Ru3CoNi2 (Cm)

The starting structure is that of Ni (Fm-3m), with 1/2 of the Ni replaced by Ru and 1/6 of the Ni replaced by Co in one ordered arrangement.

Method
Structure relaxed by PBEsol in our DFT code. Also run on that structure: the hybrid HSE06 (our DFT code). Relaxed separately: the machine-learned potential MACE-MPA-0.

Computing times, on virtual CPUs of a shared AMD EPYC server
Method | k-points | One run
PBEsol (our DFT code) | 16×16×6 | 2.9 min on 1 CPU
r2SCAN (VASP) | 16×16×6 | not given
TM (VASP) | 16×16×6 | not given
HSE06 (our DFT code) | 15×15×6 | 82 s on 16 CPUs
MACE-MPA-0 | n/a | under 1 s on 1 CPU
PBEsol+DMFT (w2dynamics) | 14×14×14 | not given
One run is the wall time to compute the 6-atom cell from scratch, at fixed geometry with those k-points, plus any analysis of its bands, orbitals and charges, which differs between methods. DMFT's k-points and times are for primitive cells, which can have fewer atoms, and one run covers its bands and all the iterations of its loop.

The properties listed below are for a state with no moment on Co or Ni. HSE06 tends to make a metal's bands too wide and its moments too large, so a GGA is often nearer to measurement. The density of states is a broadened average over interpolated bands, and can be 20% or more from the value at the Fermi level itself.

Properties
Property | PBEsol | HSE06 | MACE-MPA-0
Formation energy (eV/atom) | 0.101 | n/a | 0.125
Volume per atom (Å³) | 11.86 | n/a | 12.53
Bulk modulus (GPa) | 296 | n/a | 241
Density of states at E_F (states/eV per atom) | 1.08 | 0.60 | n/a
Shear modulus (GPa) | 160 | n/a | 126
Debye temperature from elasticity (K) | 549 | n/a | 492
Highest phonon at Γ (cm⁻¹) | 276 | n/a | 208

It has no band gap in PBEsol, and the states at the Fermi level are mainly Ru d, Ni d and Co d. It has none in HSE06 either. Dynamical mean-field theory (PBEsol+DMFT in w2dynamics; U = 7.3 eV and J = 0.88 eV on Co d; U = 8.5 eV and J = 0.93 eV on Ni d; U = 4.7 eV and J = 0.62 eV on Ru d) describes the paramagnet at 600 K. Such results depend on U and J. The paramagnet is a Fermi liquid. It has a mass enhancement of 1.5 and no large unscreened d moment.

Stability
At 0 K, PBEsol finds no imaginary vibration at the zone centre. In PBEsol it is unstable against its elements.

Structure
The crystal is monoclinic (Cm). Its primitive cell in POSCAR format:
Ru3CoNi2
1.0
4.2174 -1.3042 0.0145
4.2174 1.3042 0.0145
-3.0448 0 6.4571
Co Ni Ru
1 2 3
Direct
0.6675 0.6675 0.8341
0.0008 0.0008 0.9943
0.0003 0.0003 0.5065
0.6669 0.6669 0.3334
0.3319 0.3319 0.6713
0.3326 0.3326 0.1605